Relaxed structures from a DFT study of interstitial B in Ga2O3 (R-3c)

They can include metastable forms and reference structures, such as a clean host or a free molecule. Learned potentials proposed many of the starting structures, and made any amorphous part.

A periodic cell (BGa32O48, charge +3), relaxed in r2SCAN:
81
Lattice="-4.9855 -8.6352 0 -9.971 0 0 -4.9855 -2.8784 -8.9624" pbc="T T T"
Ga -7.477 -4.321 -8.926
Ga -14.994 -8.67 -8.655
Ga -9.927 -8.652 -8.653
Ga -12.472 -4.275 -8.65
O -11.746 -8.648 -7.91
O -14.085 -7.092 -7.91
O -11.556 -5.843 -7.9
O -13.955 -10.076 -7.843
O -8.98 -10.076 -7.843
O -16.697 -8.773 -7.843
O -9.228 -7.048 -7.842
O -6.576 -5.672 -7.777
O -14.212 -4.467 -7.841
O -9.09 -4.42 -7.77
O -6.758 -2.852 -7.784
O -11.713 -2.742 -7.84
Ga -7.489 -7.247 -7.029
Ga -4.942 -2.863 -7.03
Ga -10.007 -2.847 -7.026
Ga -12.468 -7.198 -6.756
Ga -17.45 -10.078 -6.409
Ga -12.499 -10.013 -6.414
Ga -14.886 -5.759 -6.413
Ga -10.015 -5.822 -6.415
Ga -7.486 -4.323 -6.269
O -8.255 -5.904 -5.651
O -5.729 -4.197 -5.656
O -15.705 -10.209 -5.605
O -10.761 -10.206 -5.638
O -8.238 -8.503 -5.607
O -15.921 -7.168 -5.637
O -10.711 -4.219 -5.635
O -13.451 -2.888 -5.606
O -8.46 -2.859 -5.649
O -13.235 -8.502 -5.537
O -10.956 -7.215 -5.534
O -13.208 -5.882 -5.537
Ga -9.962 -8.672 -4.761
Ga -14.992 -8.627 -4.761
Ga -12.438 -4.294 -4.76
Ga -7.5 -7.13 -4.226
Ga -9.902 -2.895 -4.223
Ga -5.033 -2.931 -4.226
Ga -12.462 -7.199 -4.019
O -6.508 -8.581 -3.397
O -9.205 -7.31 -3.361
O -6.782 -5.522 -3.364
O -8.867 -4.319 -3.36
B -7.476 -4.318 -3.361
O -4.025 -4.318 -3.361
O -6.782 -3.114 -3.361
O -11.654 -3.027 -3.393
O -9.207 -1.327 -3.358
O -4.272 -1.347 -3.396
O -11.494 -8.694 -3.325
O -14.24 -7.29 -3.325
O -11.657 -5.61 -3.325
Ga -2.493 -1.44 -2.704
Ga -9.902 -5.744 -2.499
Ga -5.032 -5.707 -2.497
Ga -7.501 -1.51 -2.495
Ga -14.947 -8.601 -1.957
Ga -10.007 -8.649 -1.956
Ga -12.438 -4.346 -1.956
O -8.247 -8.78 -1.188
O -3.237 -2.76 -1.184
O -10.952 -1.427 -1.185
O -13.222 -8.779 -1.114
O -10.722 -7.07 -1.115
O -5.776 -7.069 -1.086
O -13.451 -5.753 -1.114
O -8.461 -5.785 -1.073
O -10.708 -4.421 -1.086
O -5.726 -4.443 -1.071
O -8.247 -2.744 -1.066
O -5.949 -1.472 -1.081
Ga -7.481 -4.328 -0.45
Ga -7.512 -7.268 -0.31
Ga -12.464 -7.2 -0.315
Ga -4.914 -2.883 -0.312
Ga -10.007 -2.819 -0.31

A periodic cell (BGa32O48, charge +1), relaxed in r2SCAN:
81
Lattice="-4.9855 -8.6352 0 -9.971 0 0 -4.9855 -2.8784 -8.9624" pbc="T T T"
Ga -7.478 -4.32 -8.76
Ga -9.957 -8.656 -8.644
Ga -14.982 -8.64 -8.644
Ga -12.453 -4.3 -8.643
O -13.985 -10.059 -7.875
O -9.225 -7.083 -7.873
O -14.18 -4.451 -7.876
O -8.982 -10.078 -7.836
O -16.698 -8.773 -7.833
O -11.713 -8.757 -7.835
O -14.192 -7.067 -7.834
O -11.485 -5.768 -7.831
O -6.528 -5.73 -7.814
O -9.171 -4.44 -7.814
O -6.735 -2.786 -7.817
O -11.713 -2.742 -7.833
Ga -12.465 -7.199 -6.966
Ga -7.502 -7.235 -7.044
Ga -4.943 -2.884 -7.048
Ga -9.992 -2.842 -7.047
Ga -17.45 -10.077 -6.396
Ga -12.471 -9.996 -6.439
Ga -14.882 -5.791 -6.44
Ga -10.036 -5.806 -6.438
O -8.303 -6.035 -5.722
O -5.584 -4.177 -5.731
O -8.552 -2.748 -5.729
O -15.736 -10.185 -5.583
O -10.761 -10.238 -5.578
O -13.25 -8.476 -5.585
O -8.243 -8.54 -5.584
O -15.945 -7.15 -5.576
O -10.965 -7.24 -5.584
O -13.177 -5.883 -5.586
Ga -7.48 -4.32 -5.629
O -10.686 -4.207 -5.577
O -13.415 -2.873 -5.584
Ga -9.968 -8.667 -4.766
Ga -14.985 -8.625 -4.765
Ga -12.44 -4.302 -4.767
Ga -12.464 -7.198 -4.154
Ga -7.498 -7.151 -4.202
Ga -9.922 -2.884 -4.207
Ga -5.015 -2.92 -4.208
B -7.476 -4.308 -3.731
O -6.509 -8.597 -3.357
O -9.215 -7.309 -3.357
O -4.022 -4.329 -3.359
O -11.668 -3.021 -3.358
O -9.199 -1.318 -3.357
O -4.26 -1.34 -3.358
O -11.495 -8.668 -3.349
O -14.22 -7.302 -3.348
O -11.677 -5.622 -3.348
O -6.831 -5.573 -3.171
O -8.888 -4.251 -3.177
O -6.717 -3.13 -3.176
Ga -2.494 -1.442 -2.594
Ga -9.956 -5.762 -2.499
Ga -4.991 -5.743 -2.498
Ga -7.489 -1.453 -2.493
Ga -14.957 -8.624 -1.949
Ga -9.985 -8.642 -1.949
Ga -12.454 -4.33 -1.95
Ga -7.478 -4.325 -1.444
O -13.223 -8.761 -1.121
O -8.241 -8.778 -1.145
O -10.737 -7.076 -1.122
O -5.752 -7.073 -1.09
O -13.437 -5.764 -1.122
O -10.724 -4.442 -1.093
O -3.241 -2.755 -1.142
O -10.956 -1.434 -1.143
O -5.959 -1.447 -1.089
O -8.489 -5.799 -1.042
O -5.695 -4.458 -1.04
O -8.25 -2.711 -1.04
Ga -12.465 -7.2 -0.304
Ga -7.487 -7.25 -0.272
Ga -10.007 -2.85 -0.273
Ga -4.941 -2.864 -0.272

A periodic cell (BGa32O48, charge -1), relaxed in r2SCAN:
81
Lattice="-4.9855 -8.6352 0 -9.971 0 0 -4.9855 -2.8784 -8.9624" pbc="T T T"
Ga -9.975 -8.59 -8.705
Ga -12.461 -4.328 -8.675
Ga -7.48 -4.334 -8.719
Ga -14.936 -8.618 -8.643
O -13.96 -10.073 -7.864
O -8.998 -10.01 -7.944
O -11.702 -8.749 -7.858
O -9.189 -7.044 -7.868
O -6.497 -5.744 -7.875
O -14.247 -4.46 -7.944
O -9.185 -4.444 -7.89
O -11.63 -2.799 -7.92
O -6.79 -2.734 -7.894
O -16.671 -8.733 -7.806
O -14.194 -7.058 -7.827
O -11.472 -5.752 -7.84
Ga -5.057 -2.759 -7.305
Ga -12.466 -7.19 -7.012
Ga -7.45 -7.114 -7.006
Ga -9.939 -2.903 -7.011
Ga -9.93 -5.812 -6.472
Ga -12.476 -10.055 -6.42
Ga -14.94 -5.658 -6.381
Ga -17.26 -9.829 -6.333
O -14.044 -3.302 -5.887
O -10.762 -10.188 -5.628
O -15.471 -10.125 -5.608
O -13.172 -8.491 -5.589
O -8.239 -8.359 -5.598
O -15.905 -7.172 -5.597
O -10.923 -7.208 -5.602
O -13.188 -5.944 -5.598
O -8.246 -5.914 -5.596
O -10.465 -4.248 -5.592
B -12.851 -2.853 -5.563
O -8.416 -2.849 -5.591
O -5.987 -4.331 -5.527
Ga -9.958 -8.678 -4.797
Ga -14.891 -8.561 -4.755
Ga -12.202 -4.473 -4.734
Ga -7.618 -4.354 -4.747
Ga -12.432 -7.233 -4.194
Ga -7.472 -7.184 -4.173
Ga -5.118 -3.011 -4.239
Ga -9.929 -2.812 -4.175
O -4.204 -1.388 -3.474
O -11.456 -8.646 -3.353
O -6.48 -8.64 -3.388
O -14.168 -7.32 -3.347
O -9.212 -7.337 -3.338
O -11.668 -5.661 -3.348
O -6.748 -5.665 -3.28
O -8.993 -4.319 -3.326
O -4.036 -4.324 -3.309
O -6.764 -3.018 -3.323
O -9.169 -1.272 -3.321
O -11.514 -2.975 -3.133
Ga -2.488 -1.441 -2.573
Ga -9.946 -5.771 -2.49
Ga -4.98 -5.756 -2.535
Ga -7.456 -1.441 -2.513
Ga -9.969 -8.63 -1.964
Ga -14.942 -8.641 -1.946
Ga -12.466 -4.292 -1.946
Ga -7.468 -4.321 -1.937
O -8.236 -8.764 -1.174
O -5.942 -1.452 -1.164
O -13.201 -8.763 -1.121
O -10.724 -7.069 -1.112
O -5.745 -7.074 -1.136
O -13.412 -5.748 -1.125
O -8.459 -5.748 -1.104
O -10.726 -4.481 -1.077
O -5.741 -4.439 -1.097
O -8.223 -2.762 -1.113
O -3.253 -2.735 -1.136
O -10.947 -1.395 -1.086
Ga -12.452 -7.206 -0.264
Ga -7.489 -7.192 -0.321
Ga -9.973 -2.881 -0.307
Ga -4.976 -2.859 -0.313

A periodic cell (BGa32O48, atomic moments summing to 0.8 μB), relaxed in r2SCAN:
81
Lattice="-4.9855 -8.6352 0 -9.971 0 0 -4.9855 -2.8784 -8.9624" pbc="T T T"
Ga -14.979 -8.638 -8.751
Ga -12.474 -4.315 -8.668
Ga -9.972 -8.619 -8.625
Ga -7.486 -4.327 -8.623
O -13.994 -10.059 -7.922
O -16.699 -8.754 -7.883
O -11.743 -8.776 -7.878
O -14.236 -7.074 -7.885
O -14.206 -4.458 -7.868
O -11.736 -2.705 -7.908
O -8.999 -10.065 -7.836
O -11.537 -5.765 -7.808
O -6.534 -5.769 -7.784
O -9.234 -4.447 -7.806
O -6.71 -2.755 -7.836
O -9.243 -7.051 -7.734
Ga -9.991 -2.841 -7.094
Ga -12.531 -7.235 -7.031
Ga -7.494 -7.237 -7.003
Ga -4.974 -2.873 -7.024
Ga -12.454 -10.039 -6.478
Ga -14.971 -5.776 -6.451
Ga -17.464 -10.058 -6.44
Ga -10.244 -5.709 -6.3
O -10.974 -3.919 -5.725
O -8.461 -2.807 -5.699
O -10.74 -10.212 -5.593
O -15.725 -10.105 -5.648
O -13.286 -8.524 -5.64
O -8.225 -8.472 -5.601
O -11.093 -7.357 -5.626
O -15.948 -7.188 -5.587
O -13.253 -5.895 -5.62
O -5.656 -4.17 -5.622
O -13.472 -2.836 -5.602
O -8.02 -5.777 -5.263
Ga -9.959 -8.661 -4.76
Ga -14.963 -8.607 -4.776
Ga -12.547 -4.316 -4.756
Ga -7.309 -4.05 -4.821
B -9.249 -5.405 -4.54
Ga -10.078 -2.767 -4.305
Ga -12.497 -7.254 -4.214
Ga -4.924 -2.858 -4.173
Ga -7.377 -7.207 -4.064
O -8.949 -4.208 -3.699
O -14.21 -7.35 -3.355
O -9.219 -1.323 -3.38
O -11.489 -8.671 -3.345
O -6.469 -8.684 -3.325
O -9.111 -7.596 -3.283
O -11.865 -5.66 -3.346
O -4.021 -4.314 -3.339
O -11.72 -3.009 -3.344
O -6.667 -3 -3.34
O -4.211 -1.381 -3.311
O -6.654 -5.621 -3.224
Ga -10.069 -5.964 -2.641
Ga -4.935 -5.782 -2.48
Ga -7.5 -1.459 -2.538
Ga -2.489 -1.472 -2.482
Ga -14.961 -8.665 -1.941
Ga -9.964 -8.736 -1.908
Ga -7.401 -4.377 -1.901
Ga -12.461 -4.328 -1.938
O -10.746 -7.113 -1.171
O -8.475 -5.781 -1.189
O -10.71 -4.472 -1.179
O -8.237 -2.812 -1.182
O -13.23 -8.8 -1.131
O -8.222 -8.824 -1.071
O -5.726 -7.104 -1.093
O -13.453 -5.76 -1.089
O -3.24 -2.789 -1.066
O -10.946 -1.472 -1.1
O -5.981 -1.49 -1.078
O -5.704 -4.443 -1.035
Ga -12.479 -7.214 -0.312
Ga -7.48 -7.211 -0.326
Ga -9.964 -2.909 -0.328
Ga -4.959 -2.884 -0.197

A periodic cell (BGa32O48, charge +2, atomic moments summing to 0.8 μB), relaxed in r2SCAN:
81
Lattice="-4.9855 -8.6352 0 -9.971 0 0 -4.9855 -2.8784 -8.9624" pbc="T T T"
Ga -7.477 -4.319 -8.801
Ga -9.949 -8.657 -8.641
Ga -14.985 -8.647 -8.642
Ga -12.458 -4.29 -8.641
O -13.972 -10.062 -7.851
O -14.19 -4.459 -7.851
O -8.982 -10.083 -7.835
O -16.702 -8.769 -7.834
O -11.713 -8.76 -7.844
O -14.195 -7.064 -7.844
O -9.231 -7.07 -7.85
O -11.483 -5.765 -7.842
O -6.56 -5.698 -7.758
O -9.124 -4.425 -7.753
O -6.744 -2.831 -7.76
O -11.706 -2.74 -7.833
Ga -12.465 -7.198 -6.963
Ga -7.507 -7.244 -7.021
Ga -4.933 -2.881 -7.022
Ga -9.996 -2.833 -7.019
Ga -17.45 -10.077 -6.402
Ga -12.464 -9.987 -6.419
Ga -14.88 -5.8 -6.417
Ga -10.048 -5.805 -6.416
Ga -7.483 -4.321 -5.904
O -8.301 -5.981 -5.659
O -5.635 -4.202 -5.664
O -8.503 -2.777 -5.659
O -15.725 -10.192 -5.586
O -10.748 -10.234 -5.584
O -13.25 -8.475 -5.582
O -8.242 -8.528 -5.586
O -15.95 -7.164 -5.582
O -10.968 -7.24 -5.58
O -13.177 -5.884 -5.582
O -10.695 -4.197 -5.583
O -13.426 -2.879 -5.586
Ga -9.969 -8.665 -4.761
Ga -14.982 -8.625 -4.761
Ga -12.442 -4.305 -4.761
Ga -7.497 -7.17 -4.199
Ga -9.938 -2.877 -4.199
Ga -5.001 -2.911 -4.201
Ga -12.465 -7.198 -4.147
B -7.478 -4.318 -3.718
O -6.508 -8.6 -3.355
O -9.211 -7.318 -3.353
O -4.016 -4.321 -3.355
O -11.671 -3.02 -3.354
O -9.21 -1.317 -3.354
O -4.258 -1.337 -3.355
O -11.494 -8.67 -3.346
O -14.222 -7.301 -3.345
O -11.675 -5.622 -3.345
O -6.807 -5.545 -3.28
O -8.877 -4.289 -3.283
O -6.753 -3.123 -3.284
Ga -2.494 -1.441 -2.601
Ga -9.956 -5.775 -2.508
Ga -4.98 -5.739 -2.508
Ga -7.499 -1.447 -2.506
Ga -14.956 -8.62 -1.946
Ga -9.987 -8.645 -1.945
Ga -12.45 -4.332 -1.946
Ga -7.479 -4.324 -1.392
O -13.223 -8.767 -1.115
O -8.24 -8.773 -1.134
O -10.729 -7.074 -1.114
O -5.765 -7.066 -1.097
O -13.442 -5.759 -1.115
O -8.484 -5.801 -1.066
O -5.696 -4.453 -1.067
O -10.711 -4.433 -1.097
O -3.244 -2.756 -1.132
O -8.255 -2.713 -1.067
O -5.957 -1.464 -1.094
O -10.953 -1.435 -1.133
Ga -12.464 -7.199 -0.303
Ga -7.489 -7.246 -0.26
Ga -4.94 -2.87 -0.26
Ga -10.004 -2.848 -0.26

A periodic cell (BGa76O114, charge +3), relaxed in r2SCAN:
191
Lattice="7.4783 10.0743 4.4812 12.4638 -1.4392 -4.4812 -4.9855 11.5135 -4.4812" pbc="T T T"
O 8.236 8.523 -7.833
O 5.739 10.214 -7.845
O 8.442 11.565 -7.839
Ga 7.484 10.099 -7.019
Ga 7.479 7.219 -6.42
Ga 4.97 11.506 -6.431
Ga 9.978 11.542 -6.43
O 9.253 4.456 -5.594
O 6.526 5.76 -5.601
O 11.5 5.809 -5.642
O 4.258 7.066 -5.59
O 9.23 7.079 -5.611
O 1.704 8.714 -5.602
O 6.728 8.772 -5.596
O 11.691 8.797 -5.601
O 3.988 10.058 -5.607
O 8.988 10.106 -5.595
O 1.725 11.366 -5.597
O 6.702 11.361 -5.601
O 11.712 11.399 -5.605
O 4.236 13.074 -5.589
O 9.211 13.116 -5.609
O 6.514 14.337 -5.562
O 11.494 14.401 -5.59
O 9.258 15.739 -5.561
Ga 7.483 15.826 -5.01
Ga 7.51 4.326 -4.771
Ga 4.998 8.638 -4.77
Ga -0.028 8.686 -4.783
Ga 9.959 8.654 -4.775
Ga 2.481 12.943 -4.784
Ga 7.492 12.868 -4.782
Ga 12.485 12.948 -4.782
Ga 10.04 17.32 -4.782
Ga 12.449 1.484 -4.216
Ga 10.024 5.749 -4.215
Ga 5.025 5.755 -4.189
Ga -2.503 10.109 -4.188
Ga 2.5 10.073 -4.191
Ga 7.478 10.055 -4.182
Ga 12.47 10.06 -4.18
Ga 4.957 14.329 -4.168
Ga 10.046 14.398 -4.169
Ga 12.484 18.717 -4.188
O 8.222 14.388 -3.47
O 5.862 15.913 -3.47
O 8.367 17.197 -3.463
O 8.464 0.003 -3.353
O 10.744 1.338 -3.361
O 8.293 3.014 -3.363
O 13.159 3.117 -3.362
O 6 4.313 -3.364
O 11.082 4.319 -3.36
B 12.468 4.318 -3.361
O 13.161 5.517 -3.361
O 3.266 5.601 -3.391
O 8.292 5.619 -3.36
O 5.759 7.32 -3.351
O 10.75 7.298 -3.361
O 3.477 8.635 -3.37
O 8.474 8.633 -3.362
O 13.425 8.587 -3.363
O -1.495 8.661 -3.388
O 0.758 9.926 -3.363
O 5.745 9.937 -3.356
O 10.732 9.943 -3.354
O 3.243 11.641 -3.367
O 13.225 11.638 -3.364
O -1.743 11.672 -3.363
O 8.242 11.667 -3.358
O 0.977 12.957 -3.367
O 10.961 12.954 -3.351
O -1.765 14.308 -3.364
O 3.249 14.26 -3.35
O 13.232 14.259 -3.366
O 15.718 15.966 -3.371
O 13.455 17.278 -3.357
O 10.708 18.573 -3.358
O 0.742 7.207 -3.259
O 5.984 12.931 -3.331
O 10.742 15.985 -3.331
Ga 2.563 7.188 -2.554
Ga -2.517 7.26 -2.552
Ga 5.02 2.88 -2.536
Ga 10.026 2.888 -2.504
Ga 14.927 2.917 -2.507
Ga 12.453 7.149 -2.504
Ga 7.5 7.179 -2.538
Ga -0.01 11.539 -2.535
Ga 4.97 11.49 -2.531
Ga 9.989 11.519 -2.533
Ga 14.944 11.491 -2.532
Ga 2.494 15.819 -2.531
Ga 12.497 15.832 -2.531
Ga 9.964 20.159 -2.533
Ga 7.482 15.831 -2.398
Ga 7.506 4.303 -1.953
Ga 14.935 8.627 -1.95
Ga 9.979 8.654 -1.95
Ga 0.021 17.259 -1.951
Ga 4.976 0.025 -1.946
Ga 2.566 4.266 -1.941
Ga 5.006 8.628 -1.937
Ga 0.01 8.72 -1.938
Ga 2.48 12.933 -1.949
Ga 7.454 12.903 -1.937
Ga 17.373 12.918 -1.939
Ga 12.494 12.953 -1.946
Ga 4.959 17.32 -1.938
Ga 10.03 17.276 -1.938
Ga 0 5.752 -1.71
O -0.807 4.17 -1.16
O 1.777 5.848 -1.164
O 4.218 1.594 -1.123
O 1.49 2.903 -1.114
O 6.514 2.874 -1.124
O 4.27 4.192 -1.122
O 9.252 4.178 -1.128
O 6.755 5.876 -1.115
O 11.665 5.9 -1.078
O 16.727 5.88 -1.123
O 4.011 7.18 -1.132
O 8.987 7.225 -1.12
O 13.956 7.174 -1.127
O 1.729 8.472 -1.113
O 6.73 8.499 -1.116
O 11.702 8.507 -1.107
O 16.673 8.486 -1.117
O 4.219 10.184 -1.12
O 9.214 10.23 -1.127
O 14.192 10.197 -1.121
O 1.502 11.491 -1.124
O 6.484 11.493 -1.109
O 11.477 11.536 -1.116
O 16.456 11.48 -1.121
O 4.213 12.796 -1.128
O 14.231 12.825 -1.122
O 9.19 12.88 -1.123
O 1.764 14.521 -1.115
O 6.717 14.505 -1.12
O 11.744 14.522 -1.128
O 4.073 15.829 -1.119
O 9.013 15.832 -1.119
O 1.766 17.134 -1.126
O 6.716 17.155 -1.12
O 4.22 18.864 -1.11
O 6.485 20.178 -1.128
Ga 2.475 1.461 -0.287
Ga 5.013 5.761 -0.294
Ga 9.902 5.789 -0.302
Ga 2.487 10.047 -0.288
Ga 7.475 10.065 -0.292
Ga 12.465 10.094 -0.299
Ga 17.445 10.051 -0.293
Ga 4.959 14.339 -0.303
Ga 10.035 14.392 -0.304
Ga 2.489 18.723 -0.289
Ga 7.483 15.831 0.16
Ga 4.973 2.886 0.3
Ga 2.463 7.157 0.263
Ga 7.469 7.207 0.297
Ga 12.431 7.255 0.314
Ga 4.964 11.485 0.293
Ga 9.97 11.51 0.289
Ga 14.974 11.524 0.304
Ga 2.496 15.842 0.292
O 5.743 4.448 1.127
O 8.482 5.74 1.123
O 3.444 5.756 1.119
O 5.739 7.056 1.117
O 3.215 8.723 1.121
O 8.229 8.769 1.123
O 13.221 8.772 1.131
O 5.956 10.066 1.126
O 10.955 10.084 1.115
O 3.23 11.364 1.119
O 8.235 11.383 1.107
O 13.23 11.389 1.116
O 5.713 13.083 1.091
O 10.715 13.092 1.117
O 3.494 14.403 1.119
O 10.706 7.064 1.151
O 8.363 14.466 1.227
O 5.863 15.749 1.231
Ga 4.964 8.626 1.938
Ga 9.959 8.662 1.95
Ga 7.439 12.893 1.927
Ga 7.466 10.062 2.54
O 6.709 11.645 3.349
O 6.493 8.636 3.363
O 9.204 9.966 3.362

A periodic cell (BGa76O114, charge +1), relaxed in r2SCAN:
191
Lattice="7.4783 10.0743 4.4812 12.4638 -1.4392 -4.4812 -4.9855 11.5135 -4.4812" pbc="T T T"
O 8.232 8.527 -7.853
O 5.747 10.222 -7.849
O 8.448 11.562 -7.845
Ga 7.487 10.098 -7.027
Ga 7.474 7.219 -6.429
Ga 4.99 11.517 -6.434
Ga 9.968 11.532 -6.43
O 11.402 5.884 -5.768
O 9.263 4.433 -5.583
O 6.523 5.752 -5.613
O 4.252 7.075 -5.61
O 9.193 7.083 -5.61
O 1.735 8.766 -5.602
O 6.722 8.781 -5.609
O 11.694 8.797 -5.621
O 4.006 10.079 -5.608
O 8.988 10.09 -5.607
O 1.736 11.39 -5.61
O 6.72 11.382 -5.603
O 11.707 11.398 -5.608
O 4.237 13.078 -5.594
O 9.22 13.093 -5.581
O 11.49 14.401 -5.595
O 6.477 14.346 -5.496
O 9.27 15.705 -5.497
Ga 7.514 4.319 -4.778
Ga 4.994 8.641 -4.785
Ga 9.964 8.636 -4.791
Ga -0.013 8.655 -4.803
Ga 2.491 12.955 -4.785
Ga 12.471 12.953 -4.784
Ga 7.497 12.899 -4.736
Ga 10.015 17.312 -4.738
Ga 12.457 1.487 -4.22
Ga 10.019 5.744 -4.223
Ga 5.032 5.754 -4.214
Ga -2.504 10.113 -4.211
Ga 2.497 10.084 -4.203
Ga 7.48 10.056 -4.189
Ga 12.464 10.061 -4.195
Ga 12.485 18.721 -4.193
Ga 4.972 14.37 -4.136
Ga 10.002 14.389 -4.136
B 12.468 4.324 -3.719
O 8.475 0.008 -3.367
O 10.742 1.352 -3.373
O 8.277 3.009 -3.362
O 6.005 4.315 -3.374
O 3.298 5.609 -3.439
O 8.285 5.618 -3.365
O 0.762 7.308 -3.362
O 5.765 7.324 -3.373
O 10.76 7.296 -3.374
O 3.481 8.646 -3.376
O 8.476 8.627 -3.367
O 13.427 8.603 -3.361
O -1.514 8.683 -3.437
O 5.744 9.939 -3.363
O 10.731 9.932 -3.367
O 0.758 9.966 -3.374
O 3.243 11.645 -3.372
O 8.242 11.628 -3.354
O 13.22 11.632 -3.37
O -1.748 11.677 -3.373
O 10.964 12.941 -3.356
O 0.975 12.966 -3.372
O -1.753 14.298 -3.361
O 3.237 14.263 -3.356
O 8.242 14.263 -3.352
O 13.229 14.256 -3.371
O 5.743 15.957 -3.353
O 15.706 15.963 -3.373
O 8.46 17.275 -3.352
O 13.454 17.277 -3.363
O 10.743 18.593 -3.356
O 5.969 12.933 -3.333
O 10.748 15.972 -3.334
O 13.116 3.067 -3.168
O 11.058 4.384 -3.17
O 13.227 5.507 -3.171
Ga -2.507 7.25 -2.604
Ga 2.552 7.184 -2.608
Ga 5.027 2.881 -2.544
Ga 9.987 2.879 -2.489
Ga 14.956 2.893 -2.49
Ga 7.499 7.181 -2.545
Ga 12.459 7.186 -2.488
Ga -0.015 11.548 -2.547
Ga 4.975 11.501 -2.539
Ga 9.984 11.501 -2.536
Ga 14.942 11.486 -2.544
Ga 2.479 15.832 -2.537
Ga 7.482 15.831 -2.525
Ga 12.486 15.829 -2.541
Ga 9.981 20.165 -2.538
Ga 2.564 4.268 -2.003
Ga 7.501 4.316 -1.953
Ga 5.01 8.634 -1.95
Ga 9.978 8.636 -1.953
Ga 0.013 8.719 -2.002
Ga 2.481 12.941 -1.953
Ga 12.485 12.945 -1.951
Ga 17.375 12.921 -2.004
Ga 0.002 17.271 -1.954
Ga 4.984 0.021 -1.949
Ga 14.948 8.625 -1.949
Ga 7.477 12.936 -1.931
Ga 4.978 17.282 -1.935
Ga 9.991 17.276 -1.935
Ga 12.467 4.317 -1.424
O -0.821 4.052 -1.286
O 1.892 5.898 -1.289
Ga 0.003 5.756 -1.153
O 4.223 1.59 -1.125
O 1.506 2.926 -1.101
O 6.514 2.881 -1.127
O 4.268 4.191 -1.138
O 9.225 4.183 -1.101
O 6.741 5.885 -1.128
O 16.703 5.884 -1.124
O 4.033 7.213 -1.131
O 8.995 7.204 -1.122
O 13.971 7.195 -1.1
O 1.705 8.476 -1.103
O 6.739 8.503 -1.129
O 11.704 8.505 -1.113
O 16.687 8.496 -1.128
O 4.216 10.19 -1.131
O 9.222 10.205 -1.126
O 14.197 10.195 -1.126
O 1.504 11.499 -1.127
O 6.498 11.494 -1.127
O 11.491 11.515 -1.127
O 16.455 11.484 -1.139
O 4.212 12.81 -1.142
O 9.22 12.829 -1.119
O 14.224 12.823 -1.126
O 1.739 14.519 -1.129
O 6.721 14.519 -1.132
O 11.734 14.512 -1.144
O 4.011 15.829 -1.12
O 8.999 15.831 -1.132
O 1.739 17.141 -1.126
O 6.726 17.146 -1.132
O 4.217 18.852 -1.128
O 6.499 20.174 -1.141
O 11.684 5.93 -1.015
Ga 2.478 1.468 -0.295
Ga 4.992 5.77 -0.312
Ga 9.92 5.772 -0.256
Ga 2.48 10.049 -0.296
Ga 7.482 10.068 -0.302
Ga 12.469 10.078 -0.301
Ga 17.46 10.066 -0.31
Ga 4.979 14.369 -0.323
Ga 10 14.398 -0.323
Ga 2.49 18.717 -0.3
Ga 7.482 15.833 0.225
Ga 4.976 2.893 0.288
Ga 2.461 7.168 0.256
Ga 7.466 7.207 0.29
Ga 12.457 7.224 0.346
Ga 4.962 11.481 0.27
Ga 9.98 11.51 0.28
Ga 14.976 11.518 0.287
Ga 2.49 15.833 0.279
O 5.707 13.055 1.044
O 5.732 4.458 1.114
O 3.435 5.75 1.106
O 8.447 5.763 1.126
O 5.73 7.062 1.112
O 10.713 7.078 1.147
O 3.219 8.732 1.116
O 8.231 8.77 1.118
O 13.229 8.781 1.126
O 5.957 10.061 1.108
O 10.958 10.083 1.111
O 3.23 11.358 1.108
O 8.243 11.377 1.107
O 13.237 11.389 1.112
O 10.749 13.076 1.108
O 3.461 14.384 1.107
O 8.445 14.402 1.119
O 5.761 15.714 1.12
Ga 4.967 8.63 1.933
Ga 9.966 8.653 1.943
Ga 7.445 12.914 1.877
Ga 7.468 10.061 2.53
O 6.491 8.628 3.352
O 9.212 9.967 3.351
O 6.726 11.616 3.351
